Sr2BiNbO6 (Amm2)

The starting structure is that of BaTiO3 (Amm2), with Ba replaced by Sr and Ti replaced by equal parts of Bi and Nb in one ordered arrangement.

Method
VASP relaxed the cell in LDA, with PBE PAW potentials (O, Sr_sv, Nb_sv, Bi_d), a 520 eV cutoff, Gaussian smearing of 0.1 eV. That geometry also served for r2SCAN (VASP).

Computing times, on virtual CPUs of a shared server
Method | k-points | One run
LDA (VASP) | 4×7×7 | 2 min on 2 CPUs
r2SCAN (VASP) | 4×7×7 | 4.3 min on 2 CPUs
One run is the wall time to compute the 10-atom cell from scratch, at fixed geometry with those k-points, plus any analysis of its bands, orbitals and charges, which differs between methods.

Spin-orbit coupling is left out of the properties listed below, though the crystal holds Bi.

Structure
The crystal is orthorhombic (Amm2). Its primitive cell in extended XYZ format, in Å:
10
Lattice="8.0682 0 0 0 3.0569 3.2085 0 -3.0569 3.2085" pbc="T T T"
O 0 1.481 4.603
O 0 -1.481 4.603
O 6.308 0 2.841
O 4.034 -1.329 1.416
O 4.034 1.329 1.416
O 1.761 0 2.841
Sr 5.955 0 0.468
Sr 2.113 0 0.468
Nb 0 0 3.483
Bi 4.034 0 3.273

Properties
Property | LDA | r2SCAN
Band gap (eV) | 0.75 | 0.85
Formation energy (eV/atom) | −2.682 | n/a
Volume per atom (Å³) | 15.83 | n/a

In LDA the gap is indirect; the valence edge is mainly O p and Bi s; the conduction edge is mainly Nb d. Local-orbital PBE in the program CP2K has no result, as its relaxation didn't settle in 14 steps. Local-orbital PBE in the program SIESTA has no result, as its relaxation didn't settle in 14 steps.